Relaxed structures: Ba4Au3

The outermost plane of Ba on both faces of a (10-11) film of Ba4Au3 was replaced by Ca, Sr or La. The film has 14 atoms in its cell. They relaxed, at the in-plane lattice that an earlier step gave it.

A (10-11) film of Ba4Au3, about 9 Å thick, relaxed in PBEsol:
14
Lattice="9.6528 0 0 -1.5772 5.2878 0 0 0 21.2142" pbc="T T F"
Ba 0.922 0.275 6.47
Ba 3.06 3.792 7.475
Au 6.158 4.716 7.564
Au 0.003 2.88 8.241
Ba 6.509 1.942 8.911
Au 3.175 0.947 9.192
Ba 0.01 0.003 10.177
Ba 1.567 3.347 11.037
Au 8.055 2.403 12.023
Ba 4.721 1.408 12.304
Au 1.574 0.47 12.973
Au 3.495 3.922 13.65
Ba 6.592 4.845 13.74
Ba 0.655 3.075 14.744

A (10-11) film of Ba4Au3, about 9 Å thick, relaxed in r2SCAN:
14
Lattice="9.6528 0 0 -1.5772 5.2878 0 0 0 21.2142" pbc="T T F"
Ba 0.865 0.258 6.309
Ba 3.023 3.781 7.321
Au 6.117 4.704 7.454
Au -0.028 2.871 8.18
Ba 6.46 1.927 8.872
Au 3.182 0.949 9.143
Ba 8.058 5.283 10.18
Ba 1.595 3.355 11.034
Au 8.048 2.4 12.071
Ba 4.77 1.423 12.342
Au 1.605 0.479 13.034
Au 3.535 3.934 13.76
Ba 6.63 4.857 13.894
Ba 0.712 3.092 14.905

A (10-11) film of Ba4Au3, about 9 Å thick, with Ca for the outermost Ba, relaxed in PBEsol:
14
Lattice="9.6528 0 0 -1.5772 5.2878 0 0 0 21.2775" pbc="T T F"
Ba 1.68 3.38 6.608
Au 4.767 4.301 6.89
Ca 7.605 5.147 7.109
Ba 5.564 1.66 8.331
Au 2.082 0.621 8.454
Au -0.773 2.648 8.542
Ba 1.834 3.426 10.52
Ba 7.819 5.211 10.758
Au 2.351 0.701 12.735
Au -0.504 2.729 12.824
Ba 5.666 1.69 12.946
Ca 2.048 3.49 14.168
Au 4.885 4.336 14.387
Ba 7.973 5.257 14.669

A (10-11) film of Ba4Au3, about 9 Å thick, with Ca for the outermost Ba, relaxed in r2SCAN:
14
Lattice="9.6528 0 0 -1.5772 5.2878 0 0 0 21.2775" pbc="T T F"
Ba 1.587 3.352 6.456
Au 4.728 4.289 6.631
Ca 7.562 5.135 7.049
Ba 5.508 1.643 8.226
Au 2.083 0.621 8.376
Au 8.8 2.625 8.49
Ba 1.833 3.426 10.498
Ba 7.82 5.212 10.779
Au 2.43 0.725 12.788
Au -0.506 2.728 12.901
Ba 5.722 1.707 13.051
Ca 2.091 3.503 14.228
Au 4.924 4.348 14.647
Ba 8.066 5.285 14.822

A (10-11) film of Ba4Au3, about 9 Å thick, with Sr for the outermost Ba, relaxed in PBEsol:
14
Lattice="9.6528 0 0 -1.5772 5.2878 0 0 0 21.2775" pbc="T T F"
Ba 1.687 3.382 6.645
Au 4.682 4.276 6.941
Sr 7.606 5.148 6.916
Ba 5.525 1.648 8.381
Au 2.144 0.639 8.495
Au 8.861 2.643 8.589
Ba 1.827 3.424 10.561
Ba 7.826 5.213 10.717
Au 2.369 0.707 12.689
Au -0.567 2.71 12.782
Ba 5.705 1.702 12.896
Au 4.971 4.362 14.336
Sr 2.047 3.49 14.361
Ba 7.965 5.255 14.632

A (10-11) film of Ba4Au3, about 9 Å thick, with Sr for the outermost Ba, relaxed in r2SCAN:
14
Lattice="9.6528 0 0 -1.5772 5.2878 0 0 0 21.2775" pbc="T T F"
Ba 1.61 3.359 6.494
Au 4.64 4.263 6.687
Sr 7.567 5.136 6.839
Ba 5.479 1.634 8.287
Au 2.146 0.64 8.418
Au 8.783 2.62 8.534
Ba 1.823 3.423 10.542
Ba 7.83 5.215 10.736
Au 2.447 0.73 12.743
Au -0.569 2.709 12.86
Ba 5.751 1.715 12.991
Sr 2.086 3.501 14.439
Au 5.013 4.374 14.59
Ba 8.043 5.278 14.784

A (10-11) film of Ba4Au3, about 9 Å thick, with La for the outermost Ba, relaxed in PBEsol:
14
Lattice="9.6528 0 0 -1.5772 5.2878 0 0 0 21.2775" pbc="T T F"
Ba 1.392 3.294 6.505
Au 4.445 4.205 7.164
La 7.316 5.061 7.204
Au 1.86 0.555 8.4
Ba 5.335 1.591 8.487
Au 8.569 2.556 8.537
Ba 1.806 3.418 10.37
Ba 7.847 5.22 10.908
Au 2.661 0.794 12.74
Ba 5.895 1.758 12.79
Au -0.282 2.795 12.878
La 2.337 3.576 14.073
Au 5.208 4.432 14.113
Ba 0.185 0.055 14.772
